PtCuAl6 (P4/mmm)

The starting structure is that of CuAl3 (P4/mmm), with 1/2 of the Cu replaced by Pt in one ordered arrangement.

We optimised the atoms and lattice with plane-wave r2SCAN in VASP, keeping the symmetry. For comparison we relaxed it with the machine-learned potential PET-OMat-S.

Computing times, on virtual CPUs of a shared Intel Xeon server
Method | k-points | One run
r2SCAN (VASP) | 10×10×5 | 4.4 min on 2 CPUs
revTPSS (VASP) | 10×10×5 | 9.9 min on 1 CPU
PET-OMat-S | n/a | under 1 s on 1 CPU
One run is the wall time to compute the 8-atom cell from scratch, at fixed geometry with those k-points, plus any analysis of its bands, orbitals and charges, which differs between methods.

The density of states is a broadened average over interpolated bands, and can be 20% or more from the value at the Fermi level itself. The k-mesh alone can make changes of about 3% in the density of states, so its trend here is hardly resolved.

The crystal is tetragonal (P4/mmm). Its primitive cell in extended XYZ format, in Å:
8
Lattice="3.951 0 0 0 3.951 0 0 0 7.6466" pbc="T T T"
Al 0 0 3.823
Al 0 1.975 1.737
Al 0 1.975 5.909
Al 1.975 1.975 3.823
Al 1.975 0 1.737
Al 1.975 0 5.909
Cu 1.975 1.975 0
Pt 0 0 0

At 0 K, PET-OMat-S finds no imaginary vibration in a supercell of 32 atoms.

Method | Formation energy (eV/atom) | Volume per atom (Å³) | Bulk modulus (GPa) | Density of states at E_F (states/eV per atom)
r2SCAN | −0.325 | 14.92 | n/a | 0.34
PET-OMat-S | −0.287 | 15.27 | 99 | n/a

It has no band gap in r2SCAN.